Relaxed structures: MgZn2Se3

In MgZn2Se3, every Mg atom was replaced by Be or Cd. Each began in the structure of MgZn2Se3, and the atoms and the lattice relaxed within its symmetry.

MgZn2Se3 (I-4m2), relaxed in LDA (GPAW):
{"group": "I-4m2", "cell": {"a": 3.992, "c": 17.087}, "sites": [["Mg", "2a", 0, 0, 0], ["Se", "2d", 0, 0.5, 0.75], ["Se", "4f", 0, 0.5, 0.0904], ["Zn", "4e", 0, 0, 0.3298]]}

BeZn2Se3 (I-4m2), relaxed in PBEsol (VASP):
{"group": "I-4m2", "cell": {"a": 3.857, "c": 16.54}, "sites": [["Be", "2a", 0, 0, 0], ["Se", "2d", 0, 0.5, 0.75], ["Se", "4f", 0, 0.5, 0.0724], ["Zn", "4e", 0, 0, 0.3384]]}

BeZn2Se3 (I-4m2), relaxed in LDA (GPAW):
{"group": "I-4m2", "cell": {"a": 3.812, "c": 16.32}, "sites": [["Be", "2a", 0, 0, 0], ["Se", "2d", 0, 0.5, 0.75], ["Se", "4f", 0, 0.5, 0.073], ["Zn", "4e", 0, 0, 0.3381]]}

CdZn2Se3 (I-4m2), relaxed in LDA (GPAW):
{"group": "I-4m2", "cell": {"a": 4.018, "c": 17.246}, "sites": [["Cd", "2a", 0, 0, 0], ["Se", "2d", 0, 0.5, 0.75], ["Se", "4f", 0, 0.5, 0.0938], ["Zn", "4e", 0, 0, 0.3284]]}

CdZn2Se3 (I-4m2), held on the lattice of MgZn2Se3, relaxed in PBEsol (VASP):
{"group": "I-4m2", "cell": {"a": 4.048, "c": 17.293}, "sites": [["Cd", "2a", 0, 0, 0], ["Se", "2d", 0, 0.5, 0.75], ["Se", "4f", 0, 0.5, 0.094], ["Zn", "4e", 0, 0, 0.3283]]}

CdZn2Se3 (I-4m2), held on the lattice of MgZn2Se3, relaxed in LDA (GPAW):
{"group": "I-4m2", "cell": {"a": 3.992, "c": 17.088}, "sites": [["Cd", "2a", 0, 0, 0], ["Se", "2d", 0, 0.5, 0.75], ["Se", "4f", 0, 0.5, 0.0939], ["Zn", "4e", 0, 0, 0.3284]]}
